Relaxed structures: Pt

Hydrostatic pressure was applied to Pt. The atoms and the lattice relaxed at each pressure.

Pt (Fm-3m), at 5 GPa, relaxed in LDA (VASP):
{"group": "Fm-3m", "cell": {"a": 3.881}, "sites": [["Pt", "4a", 0, 0, 0]]}

Pt (Fm-3m), at 5 GPa, relaxed in WC (SIESTA):
{"group": "Fm-3m", "cell": {"a": 3.906}, "sites": [["Pt", "4a", 0, 0, 0]]}

Pt (Fm-3m), at 10 GPa, relaxed in LDA (VASP):
{"group": "Fm-3m", "cell": {"a": 3.863}, "sites": [["Pt", "4a", 0, 0, 0]]}

Pt (Fm-3m), at 10 GPa, relaxed in WC (SIESTA):
{"group": "Fm-3m", "cell": {"a": 3.883}, "sites": [["Pt", "4a", 0, 0, 0]]}

Pt (Fm-3m), at 20 GPa, relaxed in PBEsol (our DFT code):
{"group": "Fm-3m", "cell": {"a": 3.841}, "sites": [["Pt", "4a", 0, 0, 0]]}

Pt (Fm-3m), at 20 GPa, relaxed in LDA (VASP):
{"group": "Fm-3m", "cell": {"a": 3.829}, "sites": [["Pt", "4a", 0, 0, 0]]}

Pt (Fm-3m), at 20 GPa, relaxed in r2SCAN (our DFT code):
{"group": "Fm-3m", "cell": {"a": 3.859}, "sites": [["Pt", "4a", 0, 0, 0]]}

Pt (Fm-3m), at 20 GPa, relaxed in WC (SIESTA):
{"group": "Fm-3m", "cell": {"a": 3.85}, "sites": [["Pt", "4a", 0, 0, 0]]}
